Relaxed structures: La2AsTe

One point defect at a time was put into La2AsTe: As vacancy; Te-on-As antisite; H interstitial. The perfect cell has 28 atoms. Its lattice was held, and the atoms relaxed.

La2AsTe (R-3m), relaxed in r2SCAN+D3(BJ)-ATM:
{"group": "R-3m", "cell": {"a": 4.428, "c": 22.29}, "sites": [["As", "3a", 0, 0, 0], ["La", "6c", 0, 0, 0.2588], ["Te", "3b", 0, 0, 0.5]]}

A neutral As vacancy in La2AsTe (R-3m), 28-atom cell, relaxed in r2SCAN:
{"group": "R-3", "cell": {"a": 11.765, "c": 22.392}, "sites": [["As", "18f", 0.0486, 0.8092, 0.6666], ["La", "6c", 0, 0, 0.2597], ["La", "18f", 0.048, 0.8094, 0.4077], ["La", "18f", 0.049, 0.8039, 0.9242], ["Te", "3b", 0, 0, 0.5], ["Te", "18f", 0.0474, 0.8107, 0.1663]]}

A neutral As vacancy in La2AsTe (R-3m), 28-atom cell, relaxed in PBEsol:
{"group": "R-3", "cell": {"a": 11.592, "c": 22.038}, "sites": [["As", "18f", 0.0487, 0.2395, 0.6667], ["La", "6c", 0, 0, 0.2591], ["La", "18f", 0.0481, 0.2385, 0.4083], ["La", "18f", 0.0487, 0.2441, 0.9238], ["Te", "3b", 0, 0, 0.5], ["Te", "18f", 0.047, 0.2368, 0.1665]]}

A neutral As vacancy in La2AsTe (R-3m), 28-atom cell, relaxed in r2SCAN+D3(BJ)-ATM:
{"group": "R-3", "cell": {"a": 11.715, "c": 22.29}, "sites": [["As", "18f", 0.0486, 0.2393, 0.6666], ["La", "6c", 0, 0, 0.2595], ["La", "18f", 0.0481, 0.2388, 0.4078], ["La", "18f", 0.0486, 0.244, 0.9242], ["Te", "3b", 0, 0, 0.5], ["Te", "18f", 0.0471, 0.2368, 0.1664]]}

A neutral Te-on-As antisite in La2AsTe (R-3m), 28-atom cell, relaxed in r2SCAN:
{"group": "R-3", "cell": {"a": 11.765, "c": 22.392}, "sites": [["As", "18f", 0.0465, 0.8091, 0.6665], ["La", "6c", 0, 0, 0.2597], ["La", "18f", 0.0475, 0.8098, 0.4077], ["La", "18f", 0.0514, 0.7998, 0.9233], ["Te", "3a", 0, 0, 0], ["Te", "3b", 0, 0, 0.5], ["Te", "18f", 0.051, 0.8145, 0.165]]}

A neutral Te-on-As antisite in La2AsTe (R-3m), 28-atom cell, relaxed in PBEsol:
{"group": "R-3", "cell": {"a": 11.592, "c": 22.038}, "sites": [["As", "18f", 0.0463, 0.2374, 0.6664], ["La", "6c", 0, 0, 0.2591], ["La", "18f", 0.0472, 0.2378, 0.4084], ["La", "18f", 0.0516, 0.251, 0.9229], ["Te", "3a", 0, 0, 0], ["Te", "3b", 0, 0, 0.5], ["Te", "18f", 0.0512, 0.2363, 0.165]]}

A neutral Te-on-As antisite in La2AsTe (R-3m), 28-atom cell, relaxed in r2SCAN+D3(BJ)-ATM:
{"group": "R-3", "cell": {"a": 11.715, "c": 22.29}, "sites": [["As", "18f", 0.0465, 0.2375, 0.6665], ["La", "6c", 0, 0, 0.2595], ["La", "18f", 0.0475, 0.2378, 0.4079], ["La", "18f", 0.0515, 0.2515, 0.9232], ["Te", "3a", 0, 0, 0], ["Te", "3b", 0, 0, 0.5], ["Te", "18f", 0.0511, 0.2365, 0.165]]}

A neutral H interstitial in La2AsTe (R-3m), 28-atom cell, relaxed in r2SCAN:
{"group": "R3", "cell": {"a": 11.765, "c": 22.392}, "sites": [["As", "3a", 0, 0, 0.8481], ["As", "9b", 0.0445, 0.8057, 0.5168], ["As", "9b", 0.1337, 0.4159, 0.8475], ["H", "3a", 0, 0, 0.2217], ["La", "3a", 0, 0, 0.1136], ["La", "3a", 0, 0, 0.59], ["La", "9b", 0.0448, 0.8205, 0.2552], ["La", "9b", 0.047, 0.8089, 0.7738], ["La", "9b", 0.1417, 0.4286, 0.1089], ["La", "9b", 0.1466, 0.4291, 0.5908], ["Te", "3a", 0, 0, 0.3546], ["Te", "9b", 0.0502, 0.8108, 0.0163], ["Te", "9b", 0.1432, 0.4269, 0.348]]}

A neutral H interstitial in La2AsTe (R-3m), 28-atom cell, relaxed in PBEsol:
{"group": "R3", "cell": {"a": 11.592, "c": 22.038}, "sites": [["As", "3a", 0, 0, 0.5657], ["As", "9b", 0.0509, 0.2497, 0.2328], ["As", "9b", 0.1392, 0.7114, 0.5637], ["H", "3a", 0, 0, 0.1921], ["La", "3a", 0, 0, 0.3013], ["La", "3a", 0, 0, 0.8233], ["La", "9b", 0.0463, 0.238, 0.9721], ["La", "9b", 0.0505, 0.2376, 0.4892], ["La", "9b", 0.1423, 0.7138, 0.3072], ["La", "9b", 0.1531, 0.7117, 0.8245], ["Te", "3a", 0, 0, 0.0596], ["Te", "9b", 0.0495, 0.2397, 0.7324], ["Te", "9b", 0.144, 0.7168, 0.0642]]}

A neutral H interstitial in La2AsTe (R-3m), 28-atom cell, relaxed in r2SCAN+D3(BJ)-ATM:
{"group": "R3", "cell": {"a": 11.715, "c": 22.29}, "sites": [["As", "3a", 0, 0, 0.5657], ["As", "9b", 0.0512, 0.2507, 0.233], ["As", "9b", 0.139, 0.7111, 0.5637], ["H", "3a", 0, 0, 0.192], ["La", "3a", 0, 0, 0.3004], ["La", "3a", 0, 0, 0.8236], ["La", "9b", 0.0463, 0.2381, 0.9716], ["La", "9b", 0.0508, 0.2376, 0.4895], ["La", "9b", 0.1423, 0.7137, 0.3068], ["La", "9b", 0.1538, 0.7116, 0.825], ["Te", "3a", 0, 0, 0.0592], ["Te", "9b", 0.0496, 0.2398, 0.7325], ["Te", "9b", 0.1441, 0.7168, 0.0642]]}
